Relaxed structures: Sr2TiNbO6

In Sr2TiNbO6, every Sr atom was replaced by Ca, Ba or Pb. Each began in the structure of Sr2TiNbO6, and the atoms and the lattice relaxed within its symmetry.

Ba2TiNbO6 (P4/mmm), held on the lattice of Sr2TiNbO6, relaxed in PBEsol (VASP):
{"group": "P4/mmm", "cell": {"a": 3.963, "c": 7.918}, "sites": [["Ba", "2h", 0.5, 0.5, 0.2406], ["Nb", "1b", 0, 0, 0.5], ["O", "2e", 0, 0.5, 0.5], ["O", "2f", 0, 0.5, 0], ["O", "2g", 0, 0, 0.2488], ["Ti", "1a", 0, 0, 0]]}
